Relaxed structures: SnMgO2

In a sheet of SnMgO2, every Sn atom was replaced by Cu, Zn or Pb. Each began in the structure of SnMgO2, and the atoms and the in-plane lattice relaxed within its symmetry.

A sheet of SnMgO2, relaxed in PBE (VASP):
8
Lattice="3.3748 -0.1868 0 -0.1926 3.3745 0 0 0 20.0663" pbc="T T F"
Sn 3.25 -0.062 6.653
O 1.773 1.412 7.191
O -0.068 3.25 9.007
Mg 1.409 1.776 9.079
Mg 3.192 -0.005 10.988
O 1.716 1.469 11.059
O -0.01 3.192 12.875
Sn 1.466 1.718 13.414

A sheet of CuMgO2, relaxed in PBE (VASP):
8
Lattice="2.8815 0.0025 0 -0.0025 2.8815 0 0 0 19.669" pbc="T T F"
Cu 0 0 6.401
O 1.44 1.442 6.455
Mg 1.44 1.442 8.703
O 0 0 8.755
O 1.44 1.442 10.914
Mg 0 0 10.966
O 0 0 13.214
Cu 1.44 1.442 13.268

A sheet of ZnMgO2, relaxed in PBE (VASP):
8
Lattice="2.958 0.0025 0 -0.0025 2.958 0 0 0 19.5399" pbc="T T F"
Zn 0 0 6.504
O 1.478 1.48 6.487
O 0 0 8.708
Mg 1.478 1.48 8.67
O 1.478 1.48 10.832
Mg 0 0 10.87
Zn 1.478 1.48 13.036
O 0 0 13.053

A sheet of PbMgO2, unstable to distortion according to a learned potential, relaxed in PBE (VASP):
8
Lattice="3.4749 -0.1263 0 -0.1322 3.4746 0 0 0 19.8496" pbc="T T F"
Pb 3.392 -0.044 6.562
O 1.794 1.552 7.069
O 0.019 3.323 8.932
Mg 1.48 1.865 8.977
Mg 3.284 0.065 10.873
O 1.823 1.523 10.917
O -0.01 3.352 12.781
Pb 1.589 1.757 13.288

A sheet of CuMgO2, held on the lattice of SnMgO2, spin-polarized, relaxed in PBE (VASP):
8
Lattice="3.375 -0.1869 0 -0.1927 3.3747 0 0 0 20.0663" pbc="T T F"
Cu 3.145 0.043 7.146
O 1.784 1.401 7.072
Mg 1.447 1.738 9.01
O -0.011 3.193 9.075
O 1.773 1.412 10.991
Mg 3.23 -0.043 11.056
Cu 1.361 1.824 12.921
O 0 3.182 12.995
